Relaxed structures: Li2ZnSnSe4

In Li2ZnSnSe4, one Zn atom in 4 was replaced by Fe, Cd or Bi. All runs used one cell of 32 atoms, in which the atoms and the lattice relaxed.

Li2ZnSnSe4 (I-4), relaxed in PBE (VASP):
{"group": "I-4", "cell": {"a": 5.979, "c": 11.417}, "sites": [["Li", "2a", 0, 0, 0], ["Li", "2c", 0, 0.5, 0.25], ["Se", "8g", 0.2445, 0.7459, 0.6298], ["Sn", "2b", 0, 0, 0.5], ["Zn", "2d", 0, 0.5, 0.75]]}

Fe substituting for Zn in Li2ZnSnSe4 (I-4), 1 in 4, spin-polarized, relaxed in PBE (VASP):
{"group": "I-4", "cell": {"a": 8.441, "c": 22.893}, "sites": [["Fe", "2b", 0, 0, 0.5], ["Li", "4e", 0, 0, 0.25], ["Li", "4f", 0, 0.5, 0.0002], ["Li", "8g", 0.2489, 0.2499, 0.6247], ["Se", "8g", 0.0005, 0.7545, 0.9401], ["Se", "8g", 0.0005, 0.745, 0.6899], ["Se", "8g", 0.0012, 0.2548, 0.1898], ["Se", "8g", 0.0018, 0.2385, 0.441], ["Sn", "8g", 0.249, 0.2494, 0.8749], ["Zn", "2a", 0, 0, 0], ["Zn", "2c", 0, 0.5, 0.25], ["Zn", "2d", 0, 0.5, 0.75]]}

Cd substituting for Zn in Li2ZnSnSe4 (I-4), 1 in 4, relaxed in PBE (VASP):
{"group": "I-4", "cell": {"a": 8.483, "c": 23.04}, "sites": [["Cd", "2b", 0, 0, 0.5], ["Li", "4e", 0, 0, 0.2531], ["Li", "4f", 0, 0.5, 0.5012], ["Li", "8g", 0.2465, 0.7512, 0.873], ["Se", "8g", 0.0001, 0.2598, 0.435], ["Se", "8g", 0.001, 0.2514, 0.1925], ["Se", "8g", 0.0018, 0.2434, 0.9394], ["Se", "8g", 0.0036, 0.7428, 0.6893], ["Sn", "8g", 0.2444, 0.7524, 0.1267], ["Zn", "2a", 0, 0, 0], ["Zn", "2c", 0, 0.5, 0.25], ["Zn", "2d", 0, 0.5, 0.75]]}

Bi substituting for Zn in Li2ZnSnSe4 (I-4), 1 in 4, relaxed in PBE (VASP):
{"group": "I-4", "cell": {"a": 8.496, "c": 23.553}, "sites": [["Bi", "2b", 0, 0, 0.5], ["Li", "4e", 0, 0, 0.2554], ["Li", "4f", 0, 0.5, 0.5031], ["Li", "8g", 0.2405, 0.7502, 0.8711], ["Se", "8g", 0.0016, 0.7279, 0.4302], ["Se", "8g", 0.0025, 0.7585, 0.9392], ["Se", "8g", 0.0035, 0.7405, 0.6892], ["Se", "8g", 0.0085, 0.2494, 0.1947], ["Sn", "8g", 0.2385, 0.7608, 0.1296], ["Zn", "2a", 0, 0, 0], ["Zn", "2c", 0, 0.5, 0.25], ["Zn", "2d", 0, 0.5, 0.75]]}
